Relaxed structures: In3Se2S

Sheets with different numbers of layers were taken from layered In3Se2S, stacked as in the bulk. Each sheet stands free in vacuum, and its atoms and in-plane lattice relaxed.

In3Se2S (Cm), relaxed in PBE+D3(BJ) (GPAW):
{"group": "Cm", "cell": {"a": 16.545, "b": 3.974, "c": 12.304, "beta": 123.86}, "sites": [["In", "2a", 0.0002, 0, 0.9981], ["In", "2a", 0.1496, 0, 0.9578], ["In", "2a", 0.1691, 0.5, 0.3351], ["In", "2a", 0.3213, 0.5, 0.2996], ["In", "2a", 0.3335, 0, 0.6661], ["In", "2a", 0.485, 0, 0.6288], ["S", "2a", 0.1012, 0, 0.7216], ["S", "2a", 0.4379, 0, 0.3938], ["Se", "2a", 0.1511, 0, 0.4616], ["Se", "2a", 0.2773, 0.5, 0.056], ["Se", "2a", 0.3174, 0.5, 0.7945], ["Se", "2a", 0.4873, 0, 0.1291]]}

A sheet of In3Se2S (Cm), 1 layer, relaxed in PBE+D3(BJ) (GPAW):
12
Lattice="10.4719 -0.002 0 -0.7502 3.8943 0 0 0 18.4086" pbc="T T F"
Se 0.007 0.001 6.464
S 3.027 2.603 6.644
S 6.71 1.293 6.651
In 2.281 0.439 7.777
In 8.952 1.725 7.784
In 5.245 3.03 7.807
In 2.259 0.435 10.566
In 8.978 1.73 10.571
In 5.247 3.03 10.593
Se 0.011 0.002 11.888
Se 6.744 1.299 11.919
Se 2.993 2.596 11.904

A sheet of In3Se2S (Cm), 2 layers, relaxed in PBE+D3(BJ) (GPAW):
24
Lattice="10.4825 -0.0022 0 -0.7511 3.8986 0 0 0 26.6348" pbc="T T F"
Se 0.01 0.002 6.462
S 6.713 1.293 6.648
S 3.03 2.605 6.638
In 2.288 0.441 7.772
In 8.958 1.726 7.773
In 5.248 3.033 7.802
In 2.272 0.438 10.561
In 8.982 1.73 10.557
In 5.245 3.032 10.59
Se 0.014 0.003 11.86
Se 6.747 1.3 11.904
Se 2.994 2.598 11.902
Se 9.001 1.734 14.73
S 2.291 0.441 14.875
S 5.231 3.029 14.881
In 4.513 0.869 16.027
In 0.803 2.176 16.013
In 7.465 3.46 16.03
In 4.515 0.87 18.816
In 0.778 2.172 18.8
In 7.495 3.466 18.813
Se 2.264 0.436 20.133
Se 9.009 1.736 20.12
Se 5.255 3.034 20.147
